Crystal record: SrMg5Ge2O (Cm)

This crystal was built from Ca6Sn2O (P-3m1) by replacing Ca by Sr, then replacing 83.3% of the Sr by Mg in an ordered pattern, then replacing Sn by Ge.

Method
Our DFT code relaxed the cell in PBEsol, with our DFT code's soft PAW datasets, plane waves to 420 eV, Gaussian smearing of 0.1 eV.

Computing times, on virtual CPUs of a shared AMD EPYC server
Method | k-points | One run
PBEsol (our DFT code) | 6×6×7 | 83 s on 1 CPU
One run is the wall time to compute the 9-atom cell from scratch, at fixed geometry with those k-points, plus any analysis of its bands, orbitals and charges, which differs between methods.

A machine-learned potential finds that this structure, once disturbed, distorts and gains at least 80 meV per atom. The density of states is a broadened average over interpolated bands, and can be 20% or more from the value at the Fermi level itself.

Structure
Monoclinic, Cm (No. 8), with a = 11.210 Å, b = 6.142 Å, c = 5.206 Å, β = 97.6°
O 2a (0.9872, 0, 0.973)
Mg 2a (0.8287, 0, 0.699), 4b (0.0681, 0.252, 0.765), 4b (0.4354, 0.262, 0.219)
Sr 2a (0.1910, 0, 0.289)
Ge 2a (0.6528, 0, 0.253), 2a (0.3334, 0, 0.817)

Properties
Property | PBEsol
Formation energy (eV/atom) | −0.645
Volume per atom (Å³) | 19.73
Density of states at E_F (states/eV per atom) | 0.26

It has no band gap in PBEsol, and the states at the Fermi level are mainly Ge p and Mg s. r2SCAN in the program VASP has no result, as it relaxes the crystal to another structure. The hybrid HSE06 in our DFT code has no result, as it relaxes the crystal to another structure.